Computed properties of Lu4Sb2BiAs (R-3m)

Lu4Sb2BiAs was derived from Sc2SbBi (R-3m) by replacing Sc by Lu, then making a 1 + 1 superlattice of Bi and As (0001) planes ({111} on the underlying cubic axes).

Method
Our DFT code relaxed the cell in r2SCAN, with our DFT code's soft PAW datasets, plane waves to 500 eV, Gaussian smearing of 0.1 eV. A copy was also relaxed with PBEsol (our DFT code) and the machine-learned potential PET-MAD-S 1.6.

Computing times, on virtual CPUs of a shared AMD EPYC server
Method | k-points | One run
r2SCAN (our DFT code) | 10×10×10 | 2.2 min on 2 CPUs
r2SCAN (VASP) | 10×10×10 | not given
PBEsol (our DFT code) | 10×10×10 | 2.3 min on 1 CPU
revTPSS (VASP) | 10×10×10 | not given
HSE06 (our DFT code) | 10×10×10 | 1.8 min on 16 CPUs
PET-MAD-S 1.6 | n/a | under 1 s on 1 CPU
One run is the wall time to compute the 8-atom cell from scratch, at fixed geometry with those k-points, plus any analysis of its bands, orbitals and charges, which differs between methods.

The density of states is a broadened average over interpolated bands, and can be 20% or more from the value at the Fermi level itself.

Properties
Property | Method and value
Formation energy (eV/atom) | r2SCAN gives −1.247, PBEsol gives −1.052, PET-MAD-S 1.6 gives −1.241
Volume per atom (Å³) | r2SCAN gives 27.06, PBEsol gives 26.07, PET-MAD-S 1.6 gives 26.59
Bulk modulus (GPa) | PET-MAD-S 1.6 gives 66
Density of states within 0.4 eV of E_F (states/eV per atom) | r2SCAN gives 0.14, PBEsol gives 0.18

It has no band gap in r2SCAN. It has none in HSE06 either.

Stability
At 0 K, PET-MAD-S 1.6 finds no imaginary vibration in a supercell of 32 atoms.

Structure
The crystal is trigonal (R-3m). Its primitive cell in extended XYZ format, in Å:
8
Lattice="2.1147 -3.6628 0 -2.1147 -3.6628 0 -2.1147 -1.2209 -13.9718" pbc="T T T"
Lu 0 -4.884 -8.852
Lu 0 -2.442 -1.556
Lu -2.115 -6.105 -12.416
Lu -2.115 -3.663 -5.12
Sb -2.115 -3.663 -10.609
Sb 0 -4.884 -3.363
As 0 0 0
Bi 0 -2.442 -6.986